Relaxed structures: Rb2O

The outermost plane of Rb on both faces of a (10-10) film of Rb2O was replaced by Na, K or Cs. The film has 24 atoms in its cell. They relaxed, at the in-plane lattice that an earlier step gave it.

A (10-10) film of Rb2O, about 14 Å thick, relaxed in PBEsol:
24
Lattice="4.1418 0 0 0 14.6633 0 0 0 26.1519" pbc="T T F"
Rb 0 1.06 6.371
Rb 0 6.272 6.371
O 2.071 0.288 7.73
O 2.071 7.044 7.73
Rb 0 8.501 8.854
Rb 0 13.494 8.854
Rb 2.071 1.422 10.15
Rb 2.071 5.91 10.15
O 0 0.019 11.278
O 0 7.313 11.278
Rb 2.071 8.618 12.451
Rb 2.071 13.377 12.451
Rb 0 1.286 13.701
Rb 0 6.045 13.701
O 2.071 7.351 14.874
O 2.071 14.644 14.874
Rb 0 8.753 16.002
Rb 0 13.242 16.002
Rb 2.071 1.169 17.298
Rb 2.071 6.163 17.298
O 0 7.619 18.422
O 0 14.376 18.422
Rb 2.071 8.392 19.781
Rb 2.071 13.603 19.781

A (10-10) film of Rb2O, about 14 Å thick, relaxed in r2SCAN:
24
Lattice="4.1418 0 0 0 14.6633 0 0 0 26.1519" pbc="T T F"
Rb 0 1.083 6.255
Rb 0 6.248 6.255
O 2.071 0.308 7.638
O 2.071 7.024 7.638
Rb 0 8.492 8.78
Rb 0 13.503 8.78
Rb 2.071 1.437 10.1
Rb 2.071 5.895 10.1
O 0 0.021 11.246
O 0 7.311 11.246
Rb 2.071 8.626 12.443
Rb 2.071 13.369 12.443
Rb 0 1.294 13.709
Rb 0 6.037 13.709
O 2.071 7.352 14.905
O 2.071 14.643 14.905
Rb 0 8.768 16.052
Rb 0 13.226 16.052
Rb 2.071 1.16 17.372
Rb 2.071 6.171 17.372
O 0 7.639 18.514
O 0 14.356 18.514
Rb 2.071 8.415 19.896
Rb 2.071 13.58 19.896

A (10-10) film of Rb2O, about 14 Å thick, with Na for the outermost Rb, relaxed in PBEsol:
24
Lattice="4.1418 0 0 0 14.6633 0 0 0 26.4105" pbc="T T F"
Na 0 1.125 7.099
Na 0 6.207 7.099
O 2.071 0.536 7.89
O 2.071 6.796 7.89
Rb 0 8.421 8.974
Rb 0 13.574 8.974
Rb 2.071 1.513 10.347
Rb 2.071 5.818 10.347
O 0 0.018 11.401
O 0 7.313 11.401
Rb 2.071 8.61 12.568
Rb 2.071 13.385 12.568
Rb 0 1.279 13.843
Rb 0 6.053 13.843
O 2.071 7.35 15.01
O 2.071 14.645 15.01
Rb 0 8.845 16.064
Rb 0 13.15 16.064
Rb 2.071 1.089 17.436
Rb 2.071 6.242 17.436
O 0 7.868 18.52
O 0 14.127 18.52
Na 2.071 8.456 19.311
Na 2.071 13.539 19.311

A (10-10) film of Rb2O, about 14 Å thick, with Na for the outermost Rb, relaxed in r2SCAN:
24
Lattice="4.1418 0 0 0 14.6633 0 0 0 26.4105" pbc="T T F"
Na 0 1.146 7.029
Na 0 6.186 7.029
O 2.071 0.57 7.814
O 2.071 6.762 7.814
Rb 0 8.413 8.902
Rb 0 13.582 8.902
Rb 2.071 1.53 10.309
Rb 2.071 5.801 10.309
O 0 0.013 11.372
O 0 7.319 11.372
Rb 2.071 8.622 12.563
Rb 2.071 13.373 12.563
Rb 0 1.291 13.847
Rb 0 6.041 13.847
O 2.071 7.345 15.039
O 2.071 14.65 15.039
Rb 0 8.862 16.101
Rb 0 13.133 16.101
Rb 2.071 1.081 17.509
Rb 2.071 6.251 17.509
O 0 7.901 18.597
O 0 14.093 18.597
Na 2.071 8.478 19.381
Na 2.071 13.517 19.381

A (10-10) film of Rb2O, about 14 Å thick, with K for the outermost Rb, relaxed in PBEsol:
24
Lattice="4.1418 0 0 0 14.6633 0 0 0 26.4105" pbc="T T F"
K 0 1.086 6.679
K 0 6.246 6.679
O 2.071 0.363 7.867
O 2.071 6.968 7.867
Rb 0 8.462 8.979
Rb 0 13.533 8.979
Rb 2.071 1.457 10.3
Rb 2.071 5.874 10.3
O 0 0.032 11.407
O 0 7.3 11.407
Rb 2.071 8.613 12.57
Rb 2.071 13.382 12.57
Rb 0 1.281 13.841
Rb 0 6.05 13.841
O 2.071 7.363 15.003
O 2.071 14.632 15.003
Rb 0 8.789 16.111
Rb 0 13.206 16.111
Rb 2.071 1.13 17.432
Rb 2.071 6.202 17.432
O 0 7.695 18.544
O 0 14.3 18.544
K 2.071 8.417 19.731
K 2.071 13.577 19.731

A (10-10) film of Rb2O, about 14 Å thick, with K for the outermost Rb, relaxed in r2SCAN:
24
Lattice="4.1418 0 0 0 14.6633 0 0 0 26.4105" pbc="T T F"
K 0 1.099 6.568
K 0 6.233 6.568
O 2.071 0.382 7.775
O 2.071 6.95 7.775
Rb 0 8.455 8.906
Rb 0 13.54 8.906
Rb 2.071 1.47 10.249
Rb 2.071 5.861 10.249
O 0 0.03 11.374
O 0 7.302 11.374
Rb 2.071 8.621 12.564
Rb 2.071 13.374 12.564
Rb 0 1.29 13.846
Rb 0 6.042 13.846
O 2.071 7.361 15.036
O 2.071 14.634 15.036
Rb 0 8.802 16.162
Rb 0 13.193 16.162
Rb 2.071 1.123 17.505
Rb 2.071 6.209 17.505
O 0 7.714 18.635
O 0 14.281 18.635
K 2.071 8.431 19.843
K 2.071 13.564 19.843

A (10-10) film of Rb2O, about 14 Å thick, with Cs for the outermost Rb, relaxed in PBEsol:
24
Lattice="4.1418 0 0 0 14.6633 0 0 0 26.4105" pbc="T T F"
Cs 0 1.143 6.376
Cs 0 6.189 6.376
O 2.071 0.321 7.85
O 2.071 7.011 7.85
Rb 0 8.477 8.976
Rb 0 13.518 8.976
Rb 2.071 1.433 10.286
Rb 2.071 5.898 10.286
O 0 0.03 11.406
O 0 7.302 11.406
Rb 2.071 8.615 12.573
Rb 2.071 13.38 12.573
Rb 0 1.283 13.838
Rb 0 6.048 13.838
O 2.071 7.362 15.005
O 2.071 14.633 15.005
Rb 0 8.765 16.124
Rb 0 13.23 16.124
Rb 2.071 1.145 17.435
Rb 2.071 6.186 17.435
O 0 7.652 18.561
O 0 14.343 18.561
Cs 2.071 8.474 20.035
Cs 2.071 13.521 20.035

A (10-10) film of Rb2O, about 14 Å thick, with Cs for the outermost Rb, relaxed in r2SCAN:
24
Lattice="4.1418 0 0 0 14.6633 0 0 0 26.4105" pbc="T T F"
Cs 0 1.212 6.261
Cs 0 6.12 6.261
O 2.071 0.357 7.755
O 2.071 6.975 7.755
Rb 0 8.458 8.89
Rb 0 13.537 8.89
Rb 2.071 1.45 10.238
Rb 2.071 5.882 10.238
O 0 0.029 11.371
O 0 7.302 11.371
Rb 2.071 8.622 12.565
Rb 2.071 13.373 12.565
Rb 0 1.29 13.846
Rb 0 6.041 13.846
O 2.071 7.361 15.04
O 2.071 14.634 15.04
Rb 0 8.781 16.172
Rb 0 13.214 16.172
Rb 2.071 1.126 17.521
Rb 2.071 6.206 17.521
O 0 7.688 18.655
O 0 14.307 18.655
Cs 2.071 8.544 20.149
Cs 2.071 13.451 20.149
